Relaxed structures: Sr2Pt4AgSb3

In Sr2Pt4AgSb3, every Sb atom was replaced by P, As or Bi. Each began in the structure of Sr2Pt4AgSb3, and the atoms and the lattice relaxed within its symmetry.

Sr2Pt4AgSb3 (P-4m2), unstable to distortion according to a learned potential, relaxed in N12 (VASP):
{"group": "P-4m2", "cell": {"a": 4.606, "c": 10.454}, "sites": [["Ag", "1c", 0.5, 0.5, 0.5], ["Pt", "1a", 0, 0, 0], ["Pt", "1b", 0.5, 0.5, 0], ["Pt", "2g", 0, 0.5, 0.6309], ["Sb", "1d", 0, 0, 0.5], ["Sb", "2g", 0, 0.5, 0.8739], ["Sr", "2g", 0, 0.5, 0.2517]]}

Sr2Pt4AgP3 (P-4m2), unstable to distortion according to a learned potential, relaxed in PBEsol (VASP):
{"group": "P-4m2", "cell": {"a": 4.324, "c": 9.794}, "sites": [["Ag", "1c", 0.5, 0.5, 0.5], ["P", "1d", 0, 0, 0.5], ["P", "2g", 0, 0.5, 0.8787], ["Pt", "1a", 0, 0, 0], ["Pt", "1b", 0.5, 0.5, 0], ["Pt", "2g", 0, 0.5, 0.6452], ["Sr", "2g", 0, 0.5, 0.2529]]}

Sr2Pt4AgP3 (P-4m2), unstable to distortion according to a learned potential, relaxed in N12 (VASP):
{"group": "P-4m2", "cell": {"a": 4.309, "c": 9.777}, "sites": [["Ag", "1c", 0.5, 0.5, 0.5], ["P", "1d", 0, 0, 0.5], ["P", "2g", 0, 0.5, 0.8802], ["Pt", "1a", 0, 0, 0], ["Pt", "1b", 0.5, 0.5, 0], ["Pt", "2g", 0, 0.5, 0.6481], ["Sr", "2g", 0, 0.5, 0.2532]]}

Sr2Pt4AgAs3 (P-4m2), unstable to distortion according to a learned potential, relaxed in PBEsol (VASP):
{"group": "P-4m2", "cell": {"a": 4.439, "c": 10.047}, "sites": [["Ag", "1c", 0.5, 0.5, 0.5], ["As", "1d", 0, 0, 0.5], ["As", "2g", 0, 0.5, 0.8757], ["Pt", "1a", 0, 0, 0], ["Pt", "1b", 0.5, 0.5, 0], ["Pt", "2g", 0, 0.5, 0.6359], ["Sr", "2g", 0, 0.5, 0.2522]]}

Sr2Pt4AgAs3 (P-4m2), unstable to distortion according to a learned potential, relaxed in N12 (VASP):
{"group": "P-4m2", "cell": {"a": 4.425, "c": 10.061}, "sites": [["Ag", "1c", 0.5, 0.5, 0.5], ["As", "1d", 0, 0, 0.5], ["As", "2g", 0, 0.5, 0.8775], ["Pt", "1a", 0, 0, 0], ["Pt", "1b", 0.5, 0.5, 0], ["Pt", "2g", 0, 0.5, 0.6404], ["Sr", "2g", 0, 0.5, 0.2525]]}

Sr2Pt4AgBi3 (P-4m2), unstable to distortion according to a learned potential, relaxed in PBEsol (VASP):
{"group": "P-4m2", "cell": {"a": 4.791, "c": 10.482}, "sites": [["Ag", "1c", 0.5, 0.5, 0.5], ["Bi", "1d", 0, 0, 0.5], ["Bi", "2g", 0, 0.5, 0.874], ["Pt", "1a", 0, 0, 0], ["Pt", "1b", 0.5, 0.5, 0], ["Pt", "2g", 0, 0.5, 0.6205], ["Sr", "2g", 0, 0.5, 0.2508]]}

Sr2Pt4AgBi3 (P-4m2), unstable to distortion according to a learned potential, relaxed in N12 (VASP):
{"group": "P-4m2", "cell": {"a": 4.824, "c": 10.493}, "sites": [["Ag", "1c", 0.5, 0.5, 0.5], ["Bi", "1d", 0, 0, 0.5], ["Bi", "2g", 0, 0.5, 0.8746], ["Pt", "1a", 0, 0, 0], ["Pt", "1b", 0.5, 0.5, 0], ["Pt", "2g", 0, 0.5, 0.6211], ["Sr", "2g", 0, 0.5, 0.2501]]}

Sr2Pt4AgAs3 (P-4m2), held on the lattice of Sr2Pt4AgSb3, relaxed in r2SCAN (VASP):
{"group": "P-4m2", "cell": {"a": 4.659, "c": 10.49}, "sites": [["Ag", "1c", 0.5, 0.5, 0.5], ["As", "1d", 0, 0, 0.5], ["As", "2g", 0, 0.5, 0.8798], ["Pt", "1a", 0, 0, 0], ["Pt", "1b", 0.5, 0.5, 0], ["Pt", "2g", 0, 0.5, 0.6377], ["Sr", "2g", 0, 0.5, 0.2504]]}

Sr2Pt4AgAs3 (P-4m2), held on the lattice of Sr2Pt4AgSb3, relaxed in PBEsol (VASP):
{"group": "P-4m2", "cell": {"a": 4.613, "c": 10.466}, "sites": [["Ag", "1c", 0.5, 0.5, 0.5], ["As", "1d", 0, 0, 0.5], ["As", "2g", 0, 0.5, 0.8789], ["Pt", "1a", 0, 0, 0], ["Pt", "1b", 0.5, 0.5, 0], ["Pt", "2g", 0, 0.5, 0.6362], ["Sr", "2g", 0, 0.5, 0.2518]]}

Sr2Pt4AgAs3 (P-4m2), held on the lattice of Sr2Pt4AgSb3, relaxed in N12 (VASP):
{"group": "P-4m2", "cell": {"a": 4.606, "c": 10.455}, "sites": [["Ag", "1c", 0.5, 0.5, 0.5], ["As", "1d", 0, 0, 0.5], ["As", "2g", 0, 0.5, 0.8813], ["Pt", "1a", 0, 0, 0], ["Pt", "1b", 0.5, 0.5, 0], ["Pt", "2g", 0, 0.5, 0.6433], ["Sr", "2g", 0, 0.5, 0.2519]]}
